Computed properties of Ta3WMo2 (P4/mmm)

The starting structure is a calculated one from the Alexandria database (agm003438983).

We optimised the atoms and lattice with plane-wave r2SCAN in our DFT code, keeping the symmetry. We then ran the hybrid HSE06 (our DFT code) on the result. For comparison we relaxed it with PBEsol (our DFT code) and the machine-learned potential SevenNet-0.

Computing times, on virtual CPUs of a shared Intel Xeon server
Method | k-points | One run
r2SCAN (our DFT code) | 11×11×4 | 91 s on 1 CPU
r2SCAN (VASP) | 11×11×4 | not given
PBEsol (our DFT code) | 11×11×4 | 63 s on 1 CPU
OFR2 (VASP) | 11×11×4 | not given
r2SCAN+SOC (our DFT code) | 11×11×4 | 82 s on 4 CPUs
HSE06 (our DFT code) | 10×10×4 | 2.9 min on 6 CPUs
HISS (our DFT code) | 10×10×4 | 2.7 min on 6 CPUs
SevenNet-0 | n/a | under 1 s on 1 CPU
One run is the wall time to compute the 6-atom cell from scratch, at fixed geometry with those k-points, plus any analysis of its bands, orbitals and charges, which differs between methods.

HSE06 tends to make a metal's bands too wide and its moments too large, so a GGA is often nearer to measurement. The density of states is a broadened average over interpolated bands, and can be 20% or more from the value at the Fermi level itself.

The crystal is tetragonal (P4/mmm). Its primitive cell in POSCAR format:
Ta3WMo2
1.0
3.2203 0 0
0 3.2203 0
0 0 9.6539
Mo Ta W
2 3 1
Direct
0.5 0.5 0.1665
0.5 0.5 0.8335
0 0 0
0 0 0.3323
0 0 0.6677
0.5 0.5 0.5

At 0 K, PBEsol finds no imaginary vibration at the zone centre.

Property | r2SCAN | HSE06 | PBEsol | SevenNet-0
Formation energy (eV/atom) | −0.165 | n/a | −0.161 | −0.262
Volume per atom (Å³) | 16.69 | n/a | 16.38 | 17.00
Bulk modulus (GPa) | n/a | n/a | 251 | 239
Density of states at E_F (states/eV per atom) | 0.71 | 0.64 | 0.68 | n/a
Shear modulus (GPa) | n/a | n/a | 82 | 42
Debye temperature from elasticity (K) | n/a | n/a | 304 | 220
Highest phonon at Γ (cm⁻¹) | n/a | n/a | 232 | 157

It has no band gap in r2SCAN, and the states at the Fermi level are mainly Mo d and Ta d. It has none in HSE06 or HISS either.